Computed properties of Pb3C2Ge (P3m1)

Pb3C2Ge was modelled from Si3C2Ge (P3m1; itself made from SiC by substitution) by replacing Si by Pb.

Structure relaxed by PBE in the program VASP. Relaxed separately: the machine-learned potential PET-MAD-S 1.6.

Computing times, on virtual CPUs of a shared Intel Xeon (Granite Rapids) server
Method | k-points | One run
PBE (VASP) | 11×11×4 | not given
r2SCAN (GPAW) | 11×11×4 | 3.2 min on 6 CPUs
PET-MAD-S 1.6 | n/a | under 1 s on 1 CPU
One run is the wall time to compute the 6-atom cell from scratch, at fixed geometry with those k-points, plus any analysis of its bands, orbitals and charges, which differs between methods.

The density of states is a broadened average over interpolated bands, and can be 20% or more from the value at the Fermi level itself. The formation energy's elemental references include diamond-cubic C. The k-mesh alone can make changes of about 3% in the density of states, so its trend here is hardly resolved.

The crystal is trigonal (P3m1). Its primitive cell in JSON:
{"lattice_angstrom": [[3.9856, 0.0, 0.0], [-1.9928, 3.4516, 0.0], [0.0, 0.0, 10.3105]], "species": ["C", "C", "Pb", "Pb", "Pb", "Ge"], "fractional": [[0.0, 0.0, 0.0168], [0.3333, 0.6667, 0.3148], [0.0, 0.0, 0.7941], [0.6667, 0.3333, 0.3809], [0.3333, 0.6667, 0.0867], [0.6667, 0.3333, 0.6566]]}

Method | Formation energy (eV/atom) | Volume per atom (Å³) | Bulk modulus (GPa) | Density of states at E_F (states/eV per atom)
PBE | 1.156 | 23.64 | n/a | 0.24
PET-MAD-S 1.6 | 1.143 | 22.97 | 59 | n/a

It has no band gap in PBE, and the states at the Fermi level are mainly C p, Pb p and Ge p.

At 0 K, PET-MAD-S 1.6 finds no imaginary vibration in a supercell of 24 atoms. In PBE it is unstable against its elements.